CaLuLiS3 (C2/m)

This crystal was derived from CaYAgS3 (C2/m) by replacing Ag by Li, then replacing Y by Lu.

The DFT code relaxed the cell in r2SCAN, with the DFT code's soft PAW datasets, plane waves to 500 eV, Gaussian smearing of 0.02 eV. That geometry also served for the hybrid HSE06. A copy was also relaxed with PBEsol.

Computing times, on virtual CPUs of a shared Intel Xeon server
Method | k-points | One run
r2SCAN | 7×4×7 | 4 min on 1 CPU
PBEsol | 7×4×7 | 2.2 min on 1 CPU
r2SCAN+rVV10 | 7×4×7 | 2.1 min on 1 CPU
HSE06 | 4×2×4 | 87 s on 2 CPUs
DD-r2SCANH+SOC | 4×2×4 | 6.1 min on 6 CPUs
One run is the wall time to compute the 12-atom cell from scratch, at fixed geometry with those k-points, plus any analysis of its bands, orbitals and charges, which differs between methods. One run of DD-r2SCANH+SOC leaves out the run for its permittivity.

The formation energy's elemental references include the S8 molecule.

Property | Method and value
Band gap (eV) | r2SCAN gives 1.95, HSE06 gives 2.51, PBEsol gives 1.34
Formation energy (eV/atom) | r2SCAN gives −2.199, PBEsol gives −1.965
Volume per atom (Å³) | r2SCAN gives 20.48, PBEsol gives 19.81
Mean static permittivity | r2SCAN gives 15.8, PBEsol gives 16.1
Bulk modulus (GPa) | PBEsol gives 64
Harmonic-mean electron mass (m_e) | r2SCAN gives 0.398, PBEsol gives 0.364

In r2SCAN the gap is indirect; the valence edge is mainly S p; the conduction edge is mainly Lu d and Ca d.

At 0 K, r2SCAN finds no imaginary vibration at the zone centre.

data_CaLuLiS3
_symmetry_space_group_name_H-M 'C2/m'
_symmetry_Int_Tables_number 12
_cell_length_a 16.511
_cell_length_b 3.816
_cell_length_c 8.049
_cell_angle_alpha 90
_cell_angle_beta 104.27
_cell_angle_gamma 90
loop_
_atom_site_label
_atom_site_fract_x
_atom_site_fract_y
_atom_site_fract_z
S1 0 0 0
S2 0 0.5 0.5
S3 0.1675 0 0.3553
S4 0.1768 0 0.8221
Ca1 0.6323 0 0.0645
Lu1 0.3341 0 0.4098
Li1 0.0014 0 0.7008

Li has 5 S at 2.41 to 2.82 Å; Ca has 7 S at 2.85 to 3.06 Å; Lu has 6 S at 2.64 to 2.69 Å.